Relaxed structures: Cu2NiSn

Films of Cu2NiSn with (001) faces were cut to different thicknesses. Each has the bulk's composition, and bare surfaces. Indices refer to the conventional cell of the ordered crystal (Cmcm). On the hexagonal axes of the simpler crystal in which Ni and Cu aren't told apart, (001) is of the type {0001}. The in-plane lattice was held at the bulk's, and all atoms relaxed.

The (001) surface of Cu2NiSn (Cmcm), 4.3 Å film, relaxed in PBE (VASP):
8
Lattice="5.5115 -0.0002 0 -2.6214 4.6931 0 0 0 15.1646" pbc="T T F"
Sn 0.114 3.142 6.215
Cu 4.228 0.811 6.536
Cu 2.908 3.175 6.536
Ni 1.498 0.837 6.751
Ni 1.392 3.856 8.414
Cu -0.018 1.518 8.629
Cu -1.338 3.882 8.629
Sn 2.777 1.551 8.95

The (001) surface of Cu2NiSn (Cmcm), 6.5 Å film, relaxed in PBE (VASP):
12
Lattice="5.5115 -0.0002 0 -2.6214 4.6931 0 0 0 17.3292" pbc="T T F"
Sn 0.139 3.157 6.279
Cu 4.257 0.776 6.539
Cu 2.893 3.218 6.539
Ni 1.393 0.778 6.619
Cu 0.013 1.517 8.665
Sn 2.765 1.544 8.665
Cu -1.323 3.908 8.665
Ni 1.446 3.886 8.665
Ni 1.393 0.778 10.71
Cu 4.257 0.776 10.79
Cu 2.893 3.218 10.79
Sn 0.139 3.157 11.05

The (001) surface of Cu2NiSn (Cmcm), 8.7 Å film, relaxed in PBE (VASP):
16
Lattice="5.5115 -0.0002 0 -2.6214 4.6931 0 0 0 19.4937" pbc="T T F"
Sn 0.122 3.147 6.257
Cu 4.24 0.784 6.532
Cu 2.891 3.199 6.532
Ni 1.412 0.789 6.63
Ni 1.466 3.897 8.597
Cu -0.006 1.468 8.66
Sn 2.739 1.53 8.706
Cu -1.374 3.918 8.66
Cu 4.264 0.775 10.834
Sn 0.151 3.163 10.788
Cu 2.896 3.224 10.834
Ni 1.424 0.795 10.897
Ni 1.478 3.904 12.864
Cu -0.001 1.494 12.962
Cu -1.35 3.909 12.962
Sn 2.768 1.546 13.237
